SnGe2SiS5 (Cm)

SnGe2SiS5 was derived from PbGe2SiSe5 (Cm; itself made from Ge2Sb2Te5 by substitution) by replacing Se by S, then replacing Pb by Sn.

VASP relaxed the cell in PBE, with PBE PAW potentials (Si, S, Ge_d, Sn_d), a 500 eV cutoff, Gaussian smearing of 0.02 eV. That geometry also served for the hybrid HSE06@PBE (GPAW). A copy was also relaxed with the machine-learned potential PET-OMat-S.

Computing times, on virtual CPUs of a shared server
Method | k-points | One run
PBE (VASP) | 6×6×4 | not given
r2SCAN (GPAW) | 6×6×4 | 15 min on 2 CPUs
HSE06@PBE (GPAW) | 3×3×2 | 98 s on 2 CPUs
PET-OMat-S | n/a | under 1 s on 1 CPU
One run is the wall time to compute the 9-atom cell from scratch, at fixed geometry with those k-points, plus any analysis of its bands, orbitals and charges, which differs between methods.

A machine-learned potential finds that this structure, once disturbed, distorts and gains at least 132 meV per atom. The HSE06@PBE k-mesh misses a band edge, which was reached by a step of 0.28 eV along the PBE bands. The formation energy's elemental references include the S8 molecule.

data_SnGe2SiS5
_symmetry_space_group_name_H-M 'Cm'
_symmetry_Int_Tables_number 8
_cell_length_a 11.808
_cell_length_b 5.388
_cell_length_c 8.603
_cell_angle_alpha 90
_cell_angle_beta 132.52
_cell_angle_gamma 90
loop_
_atom_site_label
_atom_site_fract_x
_atom_site_fract_y
_atom_site_fract_z
Si1 0.7008 0 0.5962
Ge1 0.4847 0 0.9897
Ge2 0.0868 0 0.8058
S1 0.8253 0 0.4722
S2 0.4732 0 0.2731
S3 0.9297 0 0.9241
S4 0.5812 0 0.7267
S5 0.2264 0 0.644
Sn1 0.2918 0 0.3682

At 0 K, PET-OMat-S finds it unstable, with imaginary vibration at the zone centre (down to 280i cm⁻¹).

Property | PBE | HSE06@PBE | PET-OMat-S
Band gap (eV) | 0.64 | 1.20 | n/a
Formation energy (eV/atom) | −0.255 | n/a | −0.267
Volume per atom (Å³) | 22.41 | n/a | 22.55
Harmonic-mean electron mass (m_e) | 0.653 | n/a | n/a

In PBE the gap is indirect; the valence edge is mainly S p.